Relaxed structures: ZnSn3O4

Hydrostatic pressure was applied to ZnSn3O4. The atoms and the lattice relaxed at each pressure.

ZnSn3O4 (P4mm), unstable to distortion according to a learned potential, relaxed in PBE+D3(BJ) (GPAW):
{"group": "P4mm", "cell": {"a": 5.409, "c": 4.658}, "sites": [["O", "4d", 0.2515, 0.2515, 0.9873], ["Sn", "1b", 0.5, 0.5, 0.7342], ["Sn", "2c", 0, 0.5, 0.2299], ["Zn", "1a", 0, 0, 0.8569]]}

ZnSn3O4 (P4mm), at 1.5 GPa, relaxed in PBE+D3(BJ) (GPAW):
{"group": "P4mm", "cell": {"a": 5.371, "c": 4.508}, "sites": [["O", "4d", 0.2513, 0.2513, 0.9879], ["Sn", "1b", 0.5, 0.5, 0.7281], ["Sn", "2c", 0, 0.5, 0.2384], ["Zn", "1a", 0, 0, 0.8434]]}

ZnSn3O4 (P4mm), at 3 GPa, relaxed in PBE+D3(BJ) (GPAW):
{"group": "P4mm", "cell": {"a": 5.337, "c": 4.409}, "sites": [["O", "4d", 0.2512, 0.2512, 0.9885], ["Sn", "1b", 0.5, 0.5, 0.7245], ["Sn", "2c", 0, 0.5, 0.2446], ["Zn", "1a", 0, 0, 0.8324]]}

ZnSn3O4 (P4mm), at 6 GPa, relaxed in PBE+D3(BJ) (GPAW):
{"group": "P4mm", "cell": {"a": 5.262, "c": 4.268}, "sites": [["O", "4d", 0.2506, 0.2506, 0.9904], ["Sn", "1b", 0.5, 0.5, 0.7229], ["Sn", "2c", 0, 0.5, 0.2557], ["Zn", "1a", 0, 0, 0.804]]}
